Computed properties of Rb5AgAs2 (R-3m)

The starting structure is a calculated one from the Alexandria database (agm005874737).

PBEsol: plane-wave DFT (VASP), gave the structure
HSE06: hybrid DFT (VASP), relaxed for itself
PET-OMat-S+D3(BJ): machine-learned potential, relaxed for itself
r2SCAN: meta-GGA DFT (VASP), relaxed for itself

Computing times, on virtual CPUs of a shared AMD EPYC server
Method | k-points | One run
PBEsol (VASP) | 5×5×5 | 2.6 min on 1 CPU
r2SCAN (VASP) | 5×5×5 | 4 min on 2 CPUs
LMBJ (VASP) | 5×5×5 | 14 min on 1 CPU
HSE06 (VASP) | 3×3×3 | 3.8 min on 16 CPUs
PET-OMat-S+D3(BJ) | n/a | under 1 s on 1 CPU
One run is the wall time to compute the 8-atom cell from scratch, at fixed geometry with those k-points, plus any analysis of its bands, orbitals and charges, which differs between methods. Semilocal runs correct the energies, forces and stresses of HSE06 (VASP) for a coarse k-mesh, and a single run's time leaves them out.

The HSE06 k-mesh is coarse, which can put its gap about 0.05 eV off.

Property | PBEsol | HSE06 | PET-OMat-S+D3(BJ) | r2SCAN
Band gap (eV) | 0.48 | 1.04 | n/a | 0.92
Formation energy (eV/atom) | −0.305 | −0.352 | −0.315 | −0.443
Volume per atom (Å³) | 35.27 | 37.00 | 35.46 | 36.32
Bulk modulus (GPa) | 17 | n/a | 17 | 18
Harmonic-mean electron mass (m_e) | 0.172 | 0.189 | n/a | 0.207
Harmonic-mean hole mass (m_e) | 1.08 | 1.22 | n/a | 1.26
Shear modulus (GPa) | 7 | n/a | 7 | 7

In PBEsol the gap is indirect; the valence edge is mainly As p; the conduction edge is mainly Rb s, As s and Ag d. LMBJ in the program VASP disagrees on the band gap, giving 1.72 eV. PBEsol+D3(BJ) in the program GPAW disagrees on the volume per atom, giving 32.63 Å³. Hartree-Fock in the program VASP has no result, as it failed a test of convergence.

At 0 K, local-orbital WC in the program SIESTA finds no imaginary vibration at the zone centre.

The crystal is trigonal (R-3m). Its primitive cell in extended XYZ format, in Å:
8
Lattice="-5.922 0 0 2.961 -5.1286 0 2.961 1.7095 9.2898" pbc="T T T"
As -2.961 -1.71 2.14
As 2.961 -1.71 7.15
Rb 0 0 0
Rb 0 0 3.69
Rb 0 -3.419 5.6
Rb 0 0 7.879
Rb 0 -3.419 1.411
Ag 2.961 -1.71 4.645